Relaxed structures: Fe2CoNi3

Films of Fe2CoNi3 with (10-10) faces were cut to different thicknesses. Each has the bulk's composition, and bare surfaces. The in-plane lattice was held at the bulk's, and all atoms relaxed.

The (10-10) surface of Fe2CoNi3 (P-3m1), 4.3 Å film, spin-polarized, relaxed in PBEsol:
12
Lattice="2.4608 0 0 0 12.1654 0 0 0 16.5519" pbc="T T F"
Ni 0 1.959 6.674
Fe 0 8.138 6.651
Co 1.23 0.004 7.287
Ni 1.23 6.14 7.262
Fe 0 4.068 7.775
Ni 0 10.152 7.803
Ni 1.23 2.014 8.749
Fe 1.23 8.098 8.776
Ni 0 6.025 9.29
Co 0 12.162 9.265
Fe 1.23 4.027 9.901
Ni 1.23 10.206 9.878

The (10-10) surface of Fe2CoNi3 (P-3m1), 6.4 Å film, spin-polarized, relaxed in PBEsol:
18
Lattice="2.4608 0 0 0 12.1654 0 0 0 18.683" pbc="T T F"
Ni 0 1.951 6.628
Fe 0 8.118 6.579
Co 1.23 0.011 7.311
Ni 1.23 6.103 7.267
Fe 0 4.053 7.793
Ni 0 10.146 7.841
Ni 1.23 2.034 8.693
Fe 1.23 8.124 8.67
Co 0 0 9.342
Ni 0 6.083 9.342
Fe 1.23 4.041 10.013
Ni 1.23 10.132 9.99
Ni 0 2.019 10.842
Fe 0 8.113 10.89
Ni 1.23 6.063 11.416
Co 1.23 12.154 11.372
Fe 0 4.047 12.105
Ni 0 10.214 12.055

The (10-10) surface of Fe2CoNi3 (P-3m1), 8.5 Å film, spin-polarized, relaxed in PBEsol:
24
Lattice="2.4608 0 0 0 12.1654 0 0 0 20.8142" pbc="T T F"
Ni 0 1.946 6.624
Fe 0 8.118 6.563
Co 1.23 0.007 7.326
Ni 1.23 6.102 7.259
Fe 0 4.051 7.805
Ni 0 10.149 7.848
Fe 1.23 8.128 8.631
Ni 1.23 2.036 8.681
Ni 0 6.075 9.34
Co 0 12.163 9.358
Fe 1.23 4.055 10.013
Ni 1.23 10.15 10.008
Ni 0 2.016 10.806
Fe 0 8.111 10.801
Co 1.23 0.002 11.456
Ni 1.23 6.09 11.474
Ni 0 10.129 12.133
Fe 0 4.038 12.184
Ni 1.23 2.017 12.966
Fe 1.23 8.115 13.009
Co 0 12.158 13.488
Ni 0 6.064 13.556
Ni 1.23 10.22 14.19
Fe 1.23 4.048 14.252
